Relaxed structures: In6N3PAs2

In In6N3PAs2, every In atom was replaced by Al or Ga. Each began in the structure of In6N3PAs2, and the atoms and the lattice relaxed within its symmetry.

In6N3PAs2 (P3m1), relaxed in r2SCAN (VASP) (doubtful: the result may have an error that comes from the set-up or the analysis):
{"group": "P3m1", "cell": {"a": 3.885, "c": 38.725}, "sites": [["As", "1c", "2/3", "1/3", 0.2191], ["As", "1c", "2/3", "1/3", 0.3891], ["As", "1c", "2/3", "1/3", 0.7226], ["As", "1c", "2/3", "1/3", 0.9125], ["In", "1a", 0, 0, 0.0812], ["In", "1a", 0, 0, 0.2502], ["In", "1a", 0, 0, 0.4203], ["In", "1a", 0, 0, 0.5834], ["In", "1a", 0, 0, 0.7533], ["In", "1a", 0, 0, 0.9431], ["In", "1c", "2/3", "1/3", 0.0128], ["In", "1c", "2/3", "1/3", 0.15], ["In", "1c", "2/3", "1/3", 0.3206], ["In", "1c", "2/3", "1/3", 0.491], ["In", "1c", "2/3", "1/3", 0.6538], ["In", "1c", "2/3", "1/3", 0.8452], ["N", "1a", 0, 0, 0.1371], ["N", "1a", 0, 0, 0.3063], ["N", "1a", 0, 0, 0.4761], ["N", "1a", 0, 0, 0.6398], ["N", "1a", 0, 0, 0.9992], ["N", "1c", "2/3", "1/3", 0.0688], ["P", "1a", 0, 0, 0.8185], ["P", "1c", "2/3", "1/3", 0.5569]]}

In6N3PAs2 (P3m1), relaxed in PBEsol (VASP) (doubtful: the result may have an error that comes from the set-up or the analysis):
{"group": "P3m1", "cell": {"a": 3.859, "c": 38.756}, "sites": [["As", "1c", "2/3", "1/3", 0.2189], ["As", "1c", "2/3", "1/3", 0.3889], ["As", "1c", "2/3", "1/3", 0.7221], ["As", "1c", "2/3", "1/3", 0.9123], ["In", "1a", 0, 0, 0.0813], ["In", "1a", 0, 0, 0.2506], ["In", "1a", 0, 0, 0.4208], ["In", "1a", 0, 0, 0.5835], ["In", "1a", 0, 0, 0.7534], ["In", "1a", 0, 0, 0.9437], ["In", "1c", "2/3", "1/3", 0.0129], ["In", "1c", "2/3", "1/3", 0.1498], ["In", "1c", "2/3", "1/3", 0.3204], ["In", "1c", "2/3", "1/3", 0.4911], ["In", "1c", "2/3", "1/3", 0.6531], ["In", "1c", "2/3", "1/3", 0.8453], ["N", "1a", 0, 0, 0.1371], ["N", "1a", 0, 0, 0.3065], ["N", "1a", 0, 0, 0.4763], ["N", "1a", 0, 0, 0.6397], ["N", "1a", 0, 0, 0.9994], ["N", "1c", "2/3", "1/3", 0.0688], ["P", "1a", 0, 0, 0.8183], ["P", "1c", "2/3", "1/3", 0.5568]]}

Al6N3PAs2 (P3m1), relaxed in PBEsol (VASP) (doubtful: the result may have an error that comes from the set-up or the analysis):
{"group": "P3m1", "cell": {"a": 3.517, "c": 34.873}, "sites": [["Al", "1a", 0, 0, 0.0806], ["Al", "1a", 0, 0, 0.2492], ["Al", "1a", 0, 0, 0.4198], ["Al", "1a", 0, 0, 0.5837], ["Al", "1a", 0, 0, 0.754], ["Al", "1a", 0, 0, 0.9519], ["Al", "1c", "2/3", "1/3", 0.0172], ["Al", "1c", "2/3", "1/3", 0.1441], ["Al", "1c", "2/3", "1/3", 0.3159], ["Al", "1c", "2/3", "1/3", 0.4872], ["Al", "1c", "2/3", "1/3", 0.6506], ["Al", "1c", "2/3", "1/3", 0.8497], ["As", "1c", "2/3", "1/3", 0.216], ["As", "1c", "2/3", "1/3", 0.3865], ["As", "1c", "2/3", "1/3", 0.7212], ["As", "1c", "2/3", "1/3", 0.9196], ["N", "1a", 0, 0, 0.0064], ["N", "1a", 0, 0, 0.1344], ["N", "1a", 0, 0, 0.3036], ["N", "1a", 0, 0, 0.474], ["N", "1a", 0, 0, 0.6381], ["N", "1c", "2/3", "1/3", 0.071], ["P", "1a", 0, 0, 0.8213], ["P", "1c", "2/3", "1/3", 0.5551]]}

Ga6N3PAs2 (P3m1), relaxed in PBEsol (VASP) (doubtful: the result may have an error that comes from the set-up or the analysis):
{"group": "P3m1", "cell": {"a": 3.553, "c": 35.6}, "sites": [["As", "1c", "2/3", "1/3", 0.2198], ["As", "1c", "2/3", "1/3", 0.3897], ["As", "1c", "2/3", "1/3", 0.7222], ["As", "1c", "2/3", "1/3", 0.9125], ["Ga", "1a", 0, 0, 0.0819], ["Ga", "1a", 0, 0, 0.2516], ["Ga", "1a", 0, 0, 0.4214], ["Ga", "1a", 0, 0, 0.5836], ["Ga", "1a", 0, 0, 0.7531], ["Ga", "1a", 0, 0, 0.9438], ["Ga", "1c", "2/3", "1/3", 0.013], ["Ga", "1c", "2/3", "1/3", 0.1505], ["Ga", "1c", "2/3", "1/3", 0.3206], ["Ga", "1c", "2/3", "1/3", 0.4909], ["Ga", "1c", "2/3", "1/3", 0.6526], ["Ga", "1c", "2/3", "1/3", 0.8447], ["N", "1a", 0, 0, 0.1366], ["N", "1a", 0, 0, 0.3063], ["N", "1a", 0, 0, 0.4759], ["N", "1a", 0, 0, 0.6389], ["N", "1a", 0, 0, 0.9983], ["N", "1c", "2/3", "1/3", 0.0677], ["P", "1a", 0, 0, 0.8184], ["P", "1c", "2/3", "1/3", 0.557]]}
